Relaxed structures: LaLuO3

Biaxial strain was applied to LaLuO3 in the (100) plane. Positive strain is tensile. Indices refer to the conventional cell of the ordered crystal (P21/m). The atoms and the rest of the lattice relaxed, so that the only stress is the imposed one.

LaLuO3 (P21/m), -1.2% biaxial strain in the (100) plane, relaxed in PBEsol (VASP):
{"group": "P2_1/m", "cell": {"a": 5.876, "b": 3.684, "c": 6.487, "beta": 90.53}, "sites": [["La", "2e", 0.2412, 0.75, 0.3993], ["Lu", "2e", 0.2509, 0.25, 0.9242], ["O", "2e", 0.0149, 0.25, 0.2149], ["O", "2e", 0.34, 0.25, 0.5987], ["O", "2e", 0.3638, 0.75, 0.0677]]}

LaLuO3 (P21/m), +1.2% biaxial strain in the (100) plane, relaxed in PBEsol (VASP):
{"group": "P2_1/m", "cell": {"a": 5.721, "b": 3.773, "c": 6.645, "beta": 90.88}, "sites": [["La", "2e", 0.241, 0.75, 0.3953], ["Lu", "2e", 0.251, 0.25, 0.9258], ["O", "2e", 0.0224, 0.25, 0.2124], ["O", "2e", 0.3315, 0.25, 0.5984], ["O", "2e", 0.3617, 0.75, 0.0667]]}

LaLuO3 (P21/m), +2.4% biaxial strain in the (100) plane, relaxed in PBEsol (VASP):
{"group": "P2_1/m", "cell": {"a": 5.645, "b": 3.818, "c": 6.724, "beta": 91.02}, "sites": [["La", "2e", 0.2409, 0.75, 0.3933], ["Lu", "2e", 0.2507, 0.25, 0.927], ["O", "2e", 0.0266, 0.25, 0.2113], ["O", "2e", 0.3275, 0.25, 0.5985], ["O", "2e", 0.3603, 0.75, 0.0659]]}

LaLuO3 (P21/m), +2.4% biaxial strain in the (100) plane, other dimensions held, relaxed in PBEsol (VASP):
{"group": "P2_1/m", "cell": {"a": 5.798, "b": 3.818, "c": 6.724, "beta": 90.72}, "sites": [["La", "2e", 0.2447, 0.75, 0.393], ["Lu", "2e", 0.2533, 0.25, 0.9274], ["O", "2e", 0.0306, 0.25, 0.212], ["O", "2e", 0.3323, 0.25, 0.5994], ["O", "2e", 0.3624, 0.75, 0.0642]]}
